Relaxed structures: Ba2CuNi3P8

A uniaxial stress strained Ba2CuNi3P8 along [110]. Positive strain is tensile. The atoms and the rest of the lattice relaxed, so that the only stress is the imposed one.

Ba2CuNi3P8 (P-4m2), relaxed in GAM (VASP):
{"group": "P-4m2", "cell": {"a": 6.562, "c": 5.779}, "sites": [["Ba", "2g", 0, 0.5, 0.2439], ["Cu", "1a", 0, 0, 0], ["Ni", "1b", 0.5, 0.5, 0], ["Ni", "1c", 0.5, 0.5, 0.5], ["Ni", "1d", 0, 0, 0.5], ["P", "4j", 0, 0.2709, 0.7374], ["P", "4k", 0.2379, 0.5, 0.7466]]}

Ba2CuNi3P8 (P-4m2), -1.2% uniaxial strain along [110], relaxed in r2SCAN (VASP):
{"group": "C222", "cell": {"a": 9.148, "b": 9.291, "c": 5.837}, "sites": [["Ba", "4k", 0.25, 0.25, 0.7553], ["Cu", "2b", 0, 0.5, 0], ["Ni", "2a", 0, 0, 0], ["Ni", "2c", 0, 0.5, 0.5], ["Ni", "2d", 0, 0, 0.5], ["P", "8l", 0.1267, 0.1279, 0.2528], ["P", "8l", 0.1302, 0.3685, 0.2614]]}

Ba2CuNi3P8 (P-4m2), -1.2% uniaxial strain along [110], relaxed in PBEsol (VASP):
{"group": "C222", "cell": {"a": 9.125, "b": 9.274, "c": 5.755}, "sites": [["Ba", "4k", 0.25, 0.25, 0.7549], ["Cu", "2b", 0, 0.5, 0], ["Ni", "2a", 0, 0, 0], ["Ni", "2c", 0, 0.5, 0.5], ["Ni", "2d", 0, 0, 0.5], ["P", "8l", 0.1267, 0.1281, 0.2522], ["P", "8l", 0.1302, 0.3683, 0.2611]]}

Ba2CuNi3P8 (P-4m2), -1.2% uniaxial strain along [110], relaxed in GAM (VASP):
{"group": "C222", "cell": {"a": 9.169, "b": 9.32, "c": 5.799}, "sites": [["Ba", "4k", 0.25, 0.25, 0.7559], ["Cu", "2b", 0, 0.5, 0], ["Ni", "2a", 0, 0, 0], ["Ni", "2c", 0, 0.5, 0.5], ["Ni", "2d", 0, 0, 0.5], ["P", "8l", 0.13, 0.1316, 0.2533], ["P", "8l", 0.1343, 0.364, 0.2624]]}

Ba2CuNi3P8 (P-4m2), -2.4% uniaxial strain along [110], relaxed in r2SCAN (VASP):
{"group": "C222", "cell": {"a": 9.037, "b": 9.322, "c": 5.864}, "sites": [["Ba", "4k", 0.25, 0.25, 0.7551], ["Cu", "2b", 0, 0.5, 0], ["Ni", "2a", 0, 0, 0], ["Ni", "2c", 0, 0.5, 0.5], ["Ni", "2d", 0, 0, 0.5], ["P", "8l", 0.1258, 0.1282, 0.2527], ["P", "8l", 0.1291, 0.3681, 0.2613]]}

Ba2CuNi3P8 (P-4m2), -2.4% uniaxial strain along [110], relaxed in PBEsol (VASP):
{"group": "C222", "cell": {"a": 9.014, "b": 9.308, "c": 5.784}, "sites": [["Ba", "4k", 0.25, 0.25, 0.7547], ["Cu", "2b", 0, 0.5, 0], ["Ni", "2a", 0, 0, 0], ["Ni", "2c", 0, 0.5, 0.5], ["Ni", "2d", 0, 0, 0.5], ["P", "8l", 0.1257, 0.1284, 0.2521], ["P", "8l", 0.129, 0.3679, 0.261]]}

Ba2CuNi3P8 (P-4m2), -2.4% uniaxial strain along [110], relaxed in GAM (VASP):
{"group": "C222", "cell": {"a": 9.057, "b": 9.36, "c": 5.819}, "sites": [["Ba", "4k", 0.25, 0.25, 0.7556], ["Cu", "2b", 0, 0.5, 0], ["Ni", "2a", 0, 0, 0], ["Ni", "2c", 0, 0.5, 0.5], ["Ni", "2d", 0, 0, 0.5], ["P", "8l", 0.1289, 0.1321, 0.2531], ["P", "8l", 0.1331, 0.3635, 0.2622]]}

Ba2CuNi3P8 (P-4m2), -3.6% uniaxial strain along [110], relaxed in r2SCAN (VASP):
{"group": "C222", "cell": {"a": 8.926, "b": 9.355, "c": 5.891}, "sites": [["Ba", "4k", 0.25, 0.25, 0.755], ["Cu", "2b", 0, 0.5, 0], ["Ni", "2a", 0, 0, 0], ["Ni", "2c", 0, 0.5, 0.5], ["Ni", "2d", 0, 0, 0.5], ["P", "8l", 0.1248, 0.1285, 0.2526], ["P", "8l", 0.1281, 0.3677, 0.2611]]}

Ba2CuNi3P8 (P-4m2), -3.6% uniaxial strain along [110], relaxed in PBEsol (VASP):
{"group": "C222", "cell": {"a": 8.903, "b": 9.343, "c": 5.812}, "sites": [["Ba", "4k", 0.25, 0.25, 0.7546], ["Cu", "2b", 0, 0.5, 0], ["Ni", "2a", 0, 0, 0], ["Ni", "2c", 0, 0.5, 0.5], ["Ni", "2d", 0, 0, 0.5], ["P", "8l", 0.1246, 0.1288, 0.252], ["P", "8l", 0.1279, 0.3675, 0.2608]]}

Ba2CuNi3P8 (P-4m2), -3.6% uniaxial strain along [110], relaxed in GAM (VASP):
{"group": "C222", "cell": {"a": 8.946, "b": 9.395, "c": 5.843}, "sites": [["Ba", "4k", 0.25, 0.25, 0.7554], ["Cu", "2b", 0, 0.5, 0], ["Ni", "2a", 0, 0, 0], ["Ni", "2c", 0, 0.5, 0.5], ["Ni", "2d", 0, 0, 0.5], ["P", "8l", 0.1278, 0.1325, 0.2529], ["P", "8l", 0.1319, 0.363, 0.262]]}

Ba2CuNi3P8 (P-4m2), -3.6% uniaxial strain along [110], other dimensions held, relaxed in r2SCAN (VASP):
{"group": "C222", "cell": {"a": 8.926, "b": 9.259, "c": 5.812}, "sites": [["Ba", "4k", 0.25, 0.25, 0.7549], ["Cu", "2b", 0, 0.5, 0], ["Ni", "2a", 0, 0, 0], ["Ni", "2c", 0, 0.5, 0.5], ["Ni", "2d", 0, 0, 0.5], ["P", "8l", 0.1255, 0.1285, 0.2524], ["P", "8l", 0.1287, 0.3679, 0.2609]]}

Ba2CuNi3P8 (P-4m2), -3.6% uniaxial strain along [110], other dimensions held, relaxed in PBEsol (VASP):
{"group": "C222", "cell": {"a": 8.903, "b": 9.235, "c": 5.731}, "sites": [["Ba", "4k", 0.25, 0.25, 0.7546], ["Cu", "2b", 0, 0.5, 0], ["Ni", "2a", 0, 0, 0], ["Ni", "2c", 0, 0.5, 0.5], ["Ni", "2d", 0, 0, 0.5], ["P", "8l", 0.1254, 0.1287, 0.2519], ["P", "8l", 0.1286, 0.3678, 0.2606]]}

Ba2CuNi3P8 (P-4m2), -3.6% uniaxial strain along [110], other dimensions held, relaxed in GAM (VASP):
{"group": "C222", "cell": {"a": 8.946, "b": 9.28, "c": 5.779}, "sites": [["Ba", "4k", 0.25, 0.25, 0.7552], ["Cu", "2b", 0, 0.5, 0], ["Ni", "2a", 0, 0, 0], ["Ni", "2c", 0, 0.5, 0.5], ["Ni", "2d", 0, 0, 0.5], ["P", "8l", 0.1283, 0.1319, 0.2525], ["P", "8l", 0.1323, 0.3638, 0.2615]]}
